Crystal record: Pd4ZnPb (P-6m2)

This crystal was built from Ni4ZnPb (P-6m2; itself made from Ni2In by substitution) by replacing Ni by Pd.

How was it computed?
Structure relaxed by PBE in our DFT code. Relaxed separately: the machine-learned potential PET-OMat-S.

Computing times, on virtual CPUs of a shared Intel Xeon (Granite Rapids) server
Method | k-points | One run
PBE (our DFT code) | 10×10×7 | 83 s on 1 CPU
r2SCAN (VASP) | 10×10×7 | not given
PET-OMat-S | n/a | under 1 s on 1 CPU
One run is the wall time to compute the 6-atom cell from scratch, at fixed geometry with those k-points, plus any analysis of its bands, orbitals and charges, which differs between methods.

A machine-learned potential finds that this structure, once disturbed, distorts and gains at least 46 meV per atom. The density of states is a broadened average over interpolated bands, and can be 20% or more from the value at the Fermi level itself.

Where are the atoms?
The crystal is hexagonal (P-6m2). Its primitive cell in POSCAR format:
Pd4ZnPb
1.0
4.5435 0 0
-2.2718 3.9348 0
0 0 5.631
Pd Zn Pb
4 1 1
Direct
0 0 0.2424
0 0 0.7576
0.6667 0.3333 0.5
0.3333 0.6667 0
0.6667 0.3333 0
0.3333 0.6667 0.5

What does the calculation predict?
Formation energy (eV/atom): PBE gives −0.279, PET-OMat-S gives −0.292
Volume per atom (Å³): PBE gives 16.78, PET-OMat-S gives 16.79
Bulk modulus (GPa): PET-OMat-S gives 126
Density of states at E_F (states/eV per atom): PBE gives 0.40

It has no band gap in PBE.

What is known of its stability?
At 0 K, PET-OMat-S finds it unstable, with imaginary vibration at the zone centre (down to 34i cm⁻¹).